Crystal record: Ni4Ge3As9 (Cm)

The starting structure is Materials Project mp-1220089.

VASP relaxed the atoms and the lattice in PBE, with PBE PAW potentials (Ni_pv, Ge_d, As), a 520 eV cutoff, Gaussian smearing of 0.1 eV and 5×5×5 k-points along the computed cell's own vectors. The spins are collinear and spin–orbit coupling is left out, so no moment has an orbital part. An atom's moment is the part within a sphere round it, so the atoms' moments needn't add up to the cell's.

Computing times, on virtual CPUs of a shared server
Method | k-points | Work | Runs | Total CPU time
PBE (VASP) | 5×5×5 | 1 cell of 16 atoms, relaxed | 5 | 3.4 h
A total includes any relaxation, mostly from another method's geometry, and further runs for band edges, spin states, other properties or references, whose cells and meshes can differ.

The PBE formation energy is against the pure elements, each relaxed by the same method, and has no fitted corrections. In a test on known compounds, such values lay typically 0.05 eV per atom from measured enthalpies, and over 0.18 in one case of ten. It doesn't show whether the crystal is stable against other compounds.

The crystal is monoclinic, Cm (No. 8), with a = 11.775 Å, b = 8.430 Å, c = 8.309 Å, β = 134.9°. These and the sites are of the conventional cell, and the computed one has 16 atoms.

Element | Site | Position | Spin moment in PBE (μB)
Ni | 4b | 0.2514, 0.2495, 0.9995 | 0.00
Ni | 4b | 0.2487, 0.2527, 0.5004 | 0.00
Ge | 2a | 0.6541, 0, 0.8067 | 0.00
Ge | 2a | 0.3423, 0, 0.1935 | 0.00
Ge | 2a | 0.3434, 0, 0.4978 | 0.00
As | 2a | 0.6524, 0, 0.5047 | 0.00
As | 4b | 0.1534, 0.3437, 0.1514 | 0.00
As | 4b | 0.3505, 0.1544, 0.8501 | 0.00
As | 4b | 0.0008, 0.1526, 0.6569 | 0.00
As | 4b | 0.4991, 0.3487, 0.3404 | 0.00

Net spin moment of the 16-atom cell: PBE gives 0.00 μB
Formation energy: PBE gives −0.170 eV/atom
Volume: PBE gives 18.27 Å³ per atom

In PBE the state given has no atom with a moment of 0.1 μB or more, and no gap or one of under 0.1 eV. Its spins started with sizes of 1.5 μB on Ni. The crystal was first relaxed from a start with parallel spins, and two other patterns of signs were then tried at that geometry. Both ended with much the same moments as the first. An order that wasn't tried may lie lower. The relaxation kept the symmetry of the atoms and their starting spins. Any distortions of under 0.02 Å were then averaged out.